Tetragonal Ag5F4Br from first principles

The starting structure is a calculated one from the Alexandria database (agm006125279).

Structure relaxed by r2SCAN in our DFT code. Relaxed separately: the hybrid HSE06 (our DFT code), PBEsol (our DFT code) and the machine-learned potential PET-MAD-S 1.6.

Computing times, on virtual CPUs of a shared AMD EPYC server
Method | k-points | One run
r2SCAN (our DFT code) | 8×8×8 | 81 s on 1 CPU
PBEsol (our DFT code) | 8×8×8 | 45 s on 1 CPU
TASK (VASP) | 8×8×8 | not given
r2SCAN+D3(BJ) (our DFT code) | 8×8×8 | 37 s on 1 CPU
HSE06 (our DFT code) | 3×3×3 | 42 s on 1 CPU
PET-MAD-S 1.6 | n/a | under 1 s on 1 CPU
One run is the wall time to compute the 10-atom cell from scratch, at fixed geometry with those k-points, plus any analysis of its bands, orbitals and charges, which differs between methods. Semilocal runs correct the energies, forces and stresses of HSE06 (our DFT code) for a coarse k-mesh, and a single run's time leaves them out.

The formation energy's elemental references include the Br2 molecule. The HSE06 k-mesh is coarse, which can put its gap about 0.05 eV off. The density of states is a broadened average over interpolated bands, and can be 20% or more from the value at the Fermi level itself.

The crystal is tetragonal (I4/m). Its primitive cell in extended XYZ format, in Å:
10
Lattice="-3.9723 3.9723 2.6 3.9723 -3.9723 2.6 3.9723 3.9723 -2.6" pbc="T T T"
F 5.55 0.889 0
F -1.577 3.084 2.6
F 0.889 2.395 0
F 3.084 1.577 2.6
Br 0 0 2.6
Ag 0 0 0
Ag 3.081 1.335 0
Ag 0.892 2.638 2.6
Ag 1.335 4.864 0
Ag 2.638 -0.892 2.6

At 0 K, r2SCAN finds no imaginary vibration at the zone centre, though PBEsol finds it unstable, with imaginary vibration at the zone centre (down to 49i cm⁻¹).

Property | r2SCAN | HSE06 | PBEsol | PET-MAD-S 1.6
Band gap (eV) | 0.34 | 1.52 | 0.00 | n/a
Formation energy (eV/atom) | −1.027 | −0.958 | −0.768 | −1.040
Volume per atom (Å³) | 16.41 | 17.21 | 15.72 | 16.40
Density of states within 0.4 eV of E_F (states/eV per atom) | n/a | n/a | 0.27 | n/a

In r2SCAN the valence edge is mainly Ag d and F p; the conduction edge is mainly Ag s.